Cubic KAcCl4 from first principles

KAcCl4 was built from KAcCl4 (P4/mmm) by rearranging the K and Ac atoms into a pattern of space group Fd-3m.

Method
VASP relaxed the cell in HSE06, with PBE PAW potentials (Cl, K_sv, Ac), a 450 eV cutoff, Gaussian smearing of 0.02 eV, 25% exact exchange screened at 0.2 1/Å, and energies, forces and stresses corrected to twice the k-points along each axis by r2SCAN's change. A copy was also relaxed with r2SCAN (VASP) and the machine-learned potential MACE-MPA-0.

Computing times, on virtual CPUs of a shared Intel Xeon server
Method | k-points | One run
HSE06 (VASP) | 2×2×2 | 10 min on 16 CPUs
r2SCAN (VASP) | 3×3×3 | 4.9 min on 4 CPUs
TASK (VASP) | 3×3×3 | 34 min on 2 CPUs
revPBE0 (VASP) | 2×2×2 | 6.8 min on 16 CPUs
MACE-MPA-0 | n/a | under 1 s on 1 CPU
One run is the wall time to compute the 24-atom cell from scratch, at fixed geometry with those k-points, plus any analysis of its bands, orbitals and charges, which differs between methods. Semilocal runs correct the energies, forces and stresses of HSE06 (VASP) for a coarse k-mesh, and a single run's time leaves them out.

Spin-orbit coupling is left out of the properties listed below, though the crystal holds Ac. The HSE06 k-mesh is coarse, which can put its gap about 0.05 eV off.

Structure
Cubic, Fd-3m (No. 227, origin choice 1), with a = 14.487 Å
Cl 48f (0, 0, 0.2713), 8a (0, 0, 0), 8b (0, 0, 1/2)
K 16c (0.1250, 0.1250, 0.1250)
Ac 16d (0.1250, 0.1250, 0.6250)

K has 8 Cl at 3.14 to 3.32 Å; Ac has 8 Cl at 2.97 to 3.14 Å.

Properties
Property | Method and value
Band gap (eV) | HSE06 gives 5.32, r2SCAN gives 4.48
Formation energy (eV/atom) | HSE06 gives −2.452, r2SCAN gives −2.614, MACE-MPA-0 gives −2.404
Volume per atom (Å³) | HSE06 gives 31.67, r2SCAN gives 31.31, MACE-MPA-0 gives 32.58
Bulk modulus (GPa) | MACE-MPA-0 gives 27
Harmonic-mean electron mass (m_e) | r2SCAN gives 1.108

In HSE06 the gap is direct in this ordered cell; the valence edge is mainly Cl p; the conduction edge is mainly Ac d.

Stability
At 0 K, MACE-MPA-0 finds no imaginary vibration at the zone centre. In HSE06 another ordering, of space group P4/mmm, lies 39 meV/atom lower.